Crystal record: MoAg (Pm-3m)

This crystal was modelled from MoAg (Cmmm; itself made from Mo by substitution) by relaxing it anew from the CsCl type structure.

We optimised the atoms and lattice with plane-wave PBE in GPAW, keeping the symmetry. We then ran r2SCAN (VASP) on the result. For comparison we relaxed it with the machine-learned potential MACE-MPA-0.

Computing times, on virtual CPUs of a shared server
Method | k-points | One run
PBE (GPAW) | 11×11×11 | 22 s on 2 CPUs
r2SCAN (VASP) | 11×11×11 | not given
MACE-MPA-0 | n/a | under 1 s on 1 CPU
One run is the wall time to compute the 2-atom cell from scratch, at fixed geometry with those k-points, plus any analysis of its bands, orbitals and charges, which differs between methods.

A machine-learned potential finds that this structure, once disturbed, distorts and gains at least 529 meV per atom. The density of states is a broadened average over interpolated bands, and can be 20% or more from the value at the Fermi level itself. In a related crystal, the mean Fermi velocity still moved on a denser k-mesh. The Fermi velocity is from interpolated bands, which at times puts it 10 to 20% too low.

Property | PBE | MACE-MPA-0 | r2SCAN
Formation energy (eV/atom) | 0.942 | 0.963 | n/a
Volume per atom (Å³) | 16.66 | 17.10 | n/a
Density of states at E_F (states/eV per atom) | 1.40 | n/a | 1.28
Highest phonon at Γ (cm⁻¹) | n/a | 175 | n/a
Mean Fermi velocity (10⁵ m/s) | 3.9 | n/a | 4.2

It has no band gap in PBE, and the states at the Fermi level are mainly Mo d.

At 0 K, local-orbital LDA in the program CP2K finds no imaginary vibration at the zone centre, though MACE-MPA-0 finds it unstable against strain. In PBE another structure, of space group Cmmm, lies 445 meV/atom lower.

The crystal is cubic (Pm-3m). Its primitive cell in POSCAR format:
MoAg
1.0
3.2177 0 0
0 3.2177 0
0 0 3.2177
Ag Mo
1 1
Direct
0 0 0
0.5 0.5 0.5